Relaxed structures: AgH4GaO4

Hydrostatic pressure was applied to AgH4GaO4. The atoms and the lattice relaxed at each pressure.

AgH4GaO4 (P2/m), unstable to distortion according to a learned potential, relaxed in PBE+D3(BJ) (VASP):
{"group": "P2/m", "cell": {"a": 4.524, "b": 3.17, "c": 6.389, "beta": 91.12}, "sites": [["Ag", "1f", 0, 0.5, 0.5], ["Ga", "1a", 0, 0, 0], ["H", "2m", 0.4459, 0, 0.2653], ["H", "2n", 0.44, 0.5, 0.8683], ["O", "2m", 0.2312, 0, 0.2601], ["O", "2n", 0.224, 0.5, 0.8724]]}

AgH4GaO4 (P2/m), at 1 GPa, relaxed in PBE+D3(BJ) (VASP):
{"group": "P2/m", "cell": {"a": 4.458, "b": 3.155, "c": 6.346, "beta": 92.11}, "sites": [["Ag", "1f", 0, 0.5, 0.5], ["Ga", "1a", 0, 0, 0], ["H", "2m", 0.4571, 0, 0.2718], ["H", "2n", 0.4432, 0.5, 0.8667], ["O", "2m", 0.2391, 0, 0.2628], ["O", "2n", 0.224, 0.5, 0.8723]]}

AgH4GaO4 (P2/m), at 2 GPa, relaxed in PBE+D3(BJ) (VASP):
{"group": "P2/m", "cell": {"a": 4.405, "b": 3.14, "c": 6.309, "beta": 92.95}, "sites": [["Ag", "1f", 0, 0.5, 0.5], ["Ga", "1a", 0, 0, 0], ["H", "2m", 0.4669, 0, 0.2776], ["H", "2n", 0.4454, 0.5, 0.8654], ["O", "2m", 0.2462, 0, 0.2652], ["O", "2n", 0.2238, 0.5, 0.8722]]}

AgH4GaO4 (P2/m), at 3 GPa, relaxed in PBE+D3(BJ) (VASP):
{"group": "P2/m", "cell": {"a": 4.363, "b": 3.127, "c": 6.279, "beta": 93.6}, "sites": [["Ag", "1f", 0, 0.5, 0.5], ["Ga", "1a", 0, 0, 0], ["H", "2m", 0.4749, 0, 0.2827], ["H", "2n", 0.4471, 0.5, 0.8642], ["O", "2m", 0.2519, 0, 0.2673], ["O", "2n", 0.2236, 0.5, 0.8721]]}
